Computed properties of Ru2TiAl3 (Pmmm)

Ru2TiAl3 was modelled from Ru2CoAl3 (Pmmm; itself made from RuAl by substitution) by replacing Co by Ti.

How was it computed?
The geometry is from PBE (our DFT code, 420 eV cutoff) under symmetry constraints. Single-point runs followed with r2SCAN (VASP). Values from the machine-learned potential PET-OMat-S follow a separate relaxation.

Computing times, on virtual CPUs of a shared Intel Xeon (Granite Rapids) server
Method | k-points | One run
PBE (our DFT code) | 10×7×3 | 76 s on 1 CPU
r2SCAN (VASP) | 10×7×3 | not given
PET-OMat-S | n/a | under 1 s on 1 CPU
One run is the wall time to compute the 12-atom cell from scratch, at fixed geometry with those k-points, plus any analysis of its bands, orbitals and charges, which differs between methods.

A machine-learned potential finds that this structure, once disturbed, distorts and gains at least 36 meV per atom. The density of states is a broadened average over interpolated bands, and can be 20% or more from the value at the Fermi level itself.

Where are the atoms?
data_Ru2TiAl3
_symmetry_space_group_name_H-M 'Pmmm'
_symmetry_Int_Tables_number 47
_cell_length_a 3.119
_cell_length_b 4.224
_cell_length_c 13.167
_cell_angle_alpha 90
_cell_angle_beta 90
_cell_angle_gamma 90
loop_
_atom_site_label
_atom_site_fract_x
_atom_site_fract_y
_atom_site_fract_z
Al1 0 0 0.3453
Al2 0 0.5 0.5
Al3 0 0.5 0.148
Al4 0 0 0
Ti1 0.5 0.5 0.32
Ru1 0.5 0 0.5
Ru2 0.5 0 0.183
Ru3 0.5 0.5 0

What does the calculation predict?
Property | PBE | PET-OMat-S | r2SCAN
Formation energy (eV/atom) | −0.517 | −0.504 | n/a
Volume per atom (Å³) | 14.45 | 14.46 | n/a
Density of states within 0.4 eV of E_F (states/eV per atom) | 0.58 | n/a | 0.49
Highest phonon at Γ (cm⁻¹) | 380 | 381 | n/a

It has no band gap in PBE, and the states at the Fermi level are mainly Ru d and Ti d.

What is known of its stability?
At 0 K, PBE finds it unstable, with imaginary vibration at the zone centre (down to 126i cm⁻¹).